Relaxed structures: Ti2NiAs

Films of Ti2NiAs were cut with (001) or (100) faces. Each has the bulk's composition, and bare surfaces. Indices refer to the conventional cell of the ordered crystal (P21/m). The in-plane lattice was held at the bulk's, and all atoms relaxed.

Ti2NiAs (P21/m), relaxed in r2SCAN+rVV10 (our DFT code):
{"group": "P2_1/m", "cell": {"a": 4.982, "b": 3.558, "c": 7.062, "beta": 109.92}, "sites": [["As", "2e", 0.3701, 0.25, 0.7072], ["Ni", "2e", 0.1332, 0.75, 0.8029], ["Ti", "2e", 0.2034, 0.75, 0.4217], ["Ti", "2e", 0.2684, 0.25, 0.0679]]}

Ti2NiAs (P21/m), relaxed in LDA (CP2K):
{"group": "P2_1/m", "cell": {"a": 4.918, "b": 3.539, "c": 6.922, "beta": 110.72}, "sites": [["As", "2e", 0.3686, 0.25, 0.7072], ["Ni", "2e", 0.1336, 0.75, 0.8058], ["Ti", "2e", 0.2055, 0.75, 0.4214], ["Ti", "2e", 0.2681, 0.25, 0.0697]]}

The (001) surface of Ti2NiAs (P21/m), 13.1 Å film, relaxed in r2SCAN (our DFT code):
16
Lattice="4.9933 0.0002 0 -0.0001 3.5644 0 0 0 25.0685" pbc="T T F"
Ti 2.58 0.891 6.9
As 0.134 0.891 7.034
Ni 3.818 2.673 7.849
Ti 1.304 2.673 8.791
Ti 3.686 0.891 9.613
Ni 1.335 0.891 10.602
As 4.907 2.673 11.136
Ti 2.492 2.673 12
Ti 0.07 0.891 13.069
As 2.649 0.891 13.932
Ni 1.227 2.673 14.466
Ti 3.869 2.673 15.456
Ti 1.258 0.891 16.277
Ni 3.737 0.891 17.219
As 2.429 2.673 18.035
Ti 4.975 2.673 18.169

The (001) surface of Ti2NiAs (P21/m), 13.1 Å film, relaxed in PBEsol (our DFT code):
16
Lattice="4.9641 0.0002 0 -0.0001 3.5718 0 0 0 25.0685" pbc="T T F"
Ti 2.584 0.893 6.996
As 0.153 0.893 7.131
Ni 3.812 2.679 7.929
Ti 1.321 2.679 8.843
Ti 3.682 0.893 9.684
Ni 1.338 0.893 10.621
As 4.896 2.679 11.158
Ti 2.491 2.679 12.015
Ti 0.056 0.893 13.053
As 2.616 0.893 13.91
Ni 1.21 2.679 14.447
Ti 3.829 2.679 15.385
Ti 1.226 0.893 16.226
Ni 3.699 0.893 17.14
As 2.394 2.679 17.938
Ti 4.927 2.679 18.072

The (001) surface of Ti2NiAs (P21/m), 13.1 Å film, relaxed in r2SCAN+rVV10 (our DFT code):
16
Lattice="4.9817 0.0002 0 -0.0001 3.5571 0 0 0 25.0685" pbc="T T F"
Ti 2.577 0.889 6.905
As 0.135 0.889 7.051
Ni 3.807 2.668 7.866
Ti 1.303 2.668 8.802
Ti 3.681 0.889 9.625
Ni 1.336 0.889 10.603
As 4.898 2.668 11.142
Ti 2.488 2.668 12.003
Ti 0.068 0.889 13.066
As 2.64 0.889 13.926
Ni 1.22 2.668 14.466
Ti 3.857 2.668 15.443
Ti 1.253 0.889 16.267
Ni 3.731 0.889 17.202
As 2.421 2.668 18.018
Ti 4.961 2.668 18.163

The (001) surface of Ti2NiAs (P21/m), 13.1 Å film, relaxed in LDA (CP2K):
16
Lattice="4.9175 0.0002 0 -0.0001 3.5401 0 0 0 25.0685" pbc="T T F"
Ti 2.567 0.885 7.062
As 0.158 0.885 7.18
Ni 3.77 2.655 7.996
Ti 1.303 2.655 8.881
Ti 3.651 0.885 9.719
Ni 1.344 0.885 10.627
As 4.852 2.655 11.176
Ti 2.467 2.655 12.022
Ti 0.056 0.885 13.047
As 2.589 0.885 13.892
Ni 1.179 2.655 14.442
Ti 3.79 2.655 15.349
Ti 1.221 0.885 16.188
Ni 3.671 0.885 17.073
As 2.366 2.655 17.888
Ti 4.874 2.655 18.007

The (100) surface of Ti2NiAs (P21/m), 9.3 Å film, relaxed in r2SCAN (our DFT code):
16
Lattice="7.0872 0.0001 0 0 3.5644 0 0 0 21.0815" pbc="T T F"
As 6.208 2.673 6.316
Ti 1.642 2.673 7.228
Ti 4.565 0.891 7.303
Ni 0.078 0.891 7.536
Ni 3.512 2.673 8.675
Ti 6.268 2.673 9.141
Ti 1.77 0.891 9.507
As 4.494 0.891 9.937
As 0.814 2.673 11.145
Ti 3.538 2.673 11.575
Ti 6.127 0.891 11.941
Ni 1.797 0.891 12.406
Ni 5.231 2.673 13.546
Ti 0.744 2.673 13.778
Ti 3.667 0.891 13.854
As 6.188 0.891 14.765

The (100) surface of Ti2NiAs (P21/m), 9.3 Å film, relaxed in PBEsol (our DFT code):
16
Lattice="6.9955 0.0001 0 0 3.5718 0 0 0 21.0815" pbc="T T F"
As 6.066 2.678 6.361
Ti 4.432 0.892 7.331
Ti 1.601 2.678 7.266
Ni 0.047 0.892 7.531
Ni 3.451 2.678 8.725
Ti 6.18 2.678 9.148
Ti 1.729 0.892 9.513
As 4.438 0.892 9.942
As 0.801 2.678 11.139
Ti 3.511 2.678 11.568
Ti 6.056 0.893 11.933
Ni 1.789 0.892 12.357
Ni 5.193 2.678 13.551
Ti 3.639 0.892 13.816
Ti 0.808 2.678 13.75
As 6.17 0.893 14.72

The (100) surface of Ti2NiAs (P21/m), 9.3 Å film, relaxed in r2SCAN+rVV10 (our DFT code):
16
Lattice="7.0641 0.0001 0 0 3.5571 0 0 0 21.0815" pbc="T T F"
As 6.18 2.667 6.326
Ti 1.64 2.667 7.225
Ti 4.537 0.889 7.306
Ni 0.075 0.889 7.542
Ni 3.496 2.667 8.686
Ti 6.246 2.667 9.145
Ti 1.763 0.889 9.507
As 4.48 0.889 9.939
As 0.812 2.667 11.142
Ti 3.528 2.667 11.575
Ti 6.109 0.889 11.937
Ni 1.796 0.889 12.395
Ni 5.216 2.667 13.54
Ti 0.755 2.667 13.776
Ti 3.651 0.889 13.856
As 6.175 0.889 14.755

The (100) surface of Ti2NiAs (P21/m), 9.3 Å film, relaxed in LDA (CP2K):
16
Lattice="6.9215 0.0001 0 0 3.5401 0 0 0 21.0815" pbc="T T F"
As 5.997 2.655 6.398
Ti 1.582 2.655 7.299
Ti 4.377 0.885 7.359
Ni 0.054 0.885 7.579
Ni 3.405 2.655 8.728
Ti 6.111 2.655 9.161
Ti 1.715 0.885 9.527
As 4.391 0.885 9.949
As 0.794 2.655 11.132
Ti 3.47 2.655 11.555
Ti 5.995 0.885 11.921
Ni 1.779 0.885 12.353
Ni 5.13 2.655 13.503
Ti 0.807 2.655 13.723
Ti 3.603 0.885 13.782
As 6.109 0.885 14.684
